Relaxed structures: Li2HgSiS3Se

In Li2HgSiS3Se, every Li atom was replaced by Na, K or Au. Each began in the structure of Li2HgSiS3Se, and the atoms and the lattice relaxed within its symmetry.

Li2HgSiS3Se (Cm), relaxed in r2SCAN (our DFT code):
{"group": "Cm", "cell": {"a": 7.907, "b": 7.826, "c": 6.767, "beta": 125.11}, "sites": [["Hg", "2a", 0.4938, 0, 0.4943], ["Li", "4b", 0.0017, 0.2367, 0.9991], ["S", "2a", 0.3901, 0.5, 0.7213], ["S", "4b", 0.3712, 0.2847, 0.2444], ["Se", "2a", 0.3333, 0, 0.745], ["Si", "2a", 0.4814, 0.5, 0.4801]]}

Li2HgSiS3Se (Cm), relaxed in WC (GPAW):
{"group": "Cm", "cell": {"a": 7.868, "b": 7.773, "c": 6.774, "beta": 124.8}, "sites": [["Hg", "2a", 0.4913, 0, 0.4913], ["Li", "4b", 0.0029, 0.2355, 0.9996], ["S", "2a", 0.3871, 0.5, 0.7205], ["S", "4b", 0.3717, 0.2835, 0.2443], ["Se", "2a", 0.3346, 0, 0.7468], ["Si", "2a", 0.4819, 0.5, 0.4815]]}

Li2HgSiS3Se (Cm), relaxed in PBEsol+D3 (SIESTA):
{"group": "Cm", "cell": {"a": 7.848, "b": 7.733, "c": 6.611, "beta": 125.44}, "sites": [["Hg", "2a", 0.4916, 0, 0.4874], ["Li", "4b", 0.0039, 0.2366, 0.0005], ["S", "2a", 0.3891, 0.5, 0.7298], ["S", "4b", 0.3672, 0.2826, 0.2354], ["Se", "2a", 0.3394, 0, 0.7557], ["Si", "2a", 0.4819, 0.5, 0.4829]]}

Na2HgSiS3Se (Cm), relaxed in r2SCAN (our DFT code):
{"group": "Cm", "cell": {"a": 7.683, "b": 7.791, "c": 6.676, "beta": 110.38}, "sites": [["Hg", "2a", 0.041, 0.5, 0.521], ["Na", "4b", 0.4344, 0.2571, 0.037], ["S", "2a", 0.186, 0, 0.288], ["S", "4b", 0.0912, 0.2123, 0.7162], ["Se", "2a", 0.2397, 0.5, 0.2544], ["Si", "2a", 0.038, 0, 0.5024]]}

Na2HgSiS3Se (Cm), relaxed in PBEsol+D3 (SIESTA):
{"group": "Cm", "cell": {"a": 7.522, "b": 7.716, "c": 6.489, "beta": 109.26}, "sites": [["Hg", "2a", 0.044, 0.5, 0.5324], ["Na", "4b", 0.4293, 0.2519, 0.0415], ["S", "2a", 0.1945, 0, 0.2739], ["S", "4b", 0.0911, 0.2116, 0.7214], ["Se", "2a", 0.2367, 0.5, 0.2442], ["Si", "2a", 0.0397, 0, 0.496]]}

K2HgSiS3Se (Cm), relaxed in PBEsol (our DFT code):
{"group": "Cm", "cell": {"a": 7.8, "b": 7.808, "c": 7.106, "beta": 106.27}, "sites": [["Hg", "2a", 0.0354, 0.5, 0.5183], ["K", "4b", 0.4249, 0.2384, 0.042], ["S", "2a", 0.2021, 0, 0.2991], ["S", "4b", 0.0848, 0.2128, 0.6939], ["Se", "2a", 0.2575, 0.5, 0.285], ["Si", "2a", 0.0413, 0, 0.4981]]}

K2HgSiS3Se (Cm), relaxed in WC (GPAW):
{"group": "Cm", "cell": {"a": 7.814, "b": 7.832, "c": 7.119, "beta": 106.33}, "sites": [["Hg", "2a", 0.0353, 0.5, 0.5176], ["K", "4b", 0.4251, 0.239, 0.0417], ["S", "2a", 0.2013, 0, 0.2991], ["S", "4b", 0.0849, 0.2123, 0.6944], ["Se", "2a", 0.2576, 0.5, 0.2847], ["Si", "2a", 0.0414, 0, 0.4987]]}

K2HgSiS3Se (Cm), relaxed in r2SCAN+D3(BJ)-ATM (our DFT code):
{"group": "Cm", "cell": {"a": 7.82, "b": 7.849, "c": 7.083, "beta": 106.18}, "sites": [["Hg", "2a", 0.0382, 0.5, 0.523], ["K", "4b", 0.4242, 0.235, 0.0429], ["S", "2a", 0.2022, 0, 0.2982], ["S", "4b", 0.0838, 0.2104, 0.6928], ["Se", "2a", 0.2583, 0.5, 0.284], ["Si", "2a", 0.041, 0, 0.4957]]}

K2HgSiS3Se (Cm), relaxed in HSE06 (our DFT code):
{"group": "Cm", "cell": {"a": 7.878, "b": 7.886, "c": 7.208, "beta": 106.55}, "sites": [["Hg", "2a", 0.0363, 0.5, 0.5179], ["K", "4b", 0.4255, 0.2413, 0.0397], ["S", "2a", 0.2007, 0, 0.3054], ["S", "4b", 0.0838, 0.2117, 0.6906], ["Se", "2a", 0.2591, 0.5, 0.289], ["Si", "2a", 0.0411, 0, 0.4994]]}

K2HgSiS3Se (Cm), relaxed in PBEsol+D3 (SIESTA):
{"group": "Cm", "cell": {"a": 7.735, "b": 7.774, "c": 7.021, "beta": 106.08}, "sites": [["Hg", "2a", 0.0336, 0.5, 0.52], ["K", "4b", 0.4244, 0.2365, 0.0422], ["S", "2a", 0.2034, 0, 0.2927], ["S", "4b", 0.0867, 0.2126, 0.6986], ["Se", "2a", 0.2548, 0.5, 0.2806], ["Si", "2a", 0.0416, 0, 0.4973]]}

Au2HgSiS3Se (Cm), relaxed in PBEsol (our DFT code):
{"group": "Cm", "cell": {"a": 8.276, "b": 7.756, "c": 6.846, "beta": 126.27}, "sites": [["Au", "4b", 0.4352, 0.3003, 0.0149], ["Hg", "2a", 0.0971, 0.5, 0.5246], ["S", "2a", 0.1668, 0, 0.3161], ["S", "4b", 0.1018, 0.2207, 0.7359], ["Se", "2a", 0.1869, 0.5, 0.2253], ["Si", "2a", 0.031, 0, 0.5047]]}

Au2HgSiS3Se (Cm), relaxed in PBEsol+D3 (SIESTA):
{"group": "Cm", "cell": {"a": 8.175, "b": 7.816, "c": 6.562, "beta": 126.02}, "sites": [["Au", "4b", 0.0532, 0.2125, 0.9866], ["Hg", "2a", 0.4284, 0, 0.4914], ["S", "2a", 0.3292, 0.5, 0.683], ["S", "4b", 0.3998, 0.2783, 0.2538], ["Se", "2a", 0.3144, 0, 0.7854], ["Si", "2a", 0.4664, 0.5, 0.4872]]}
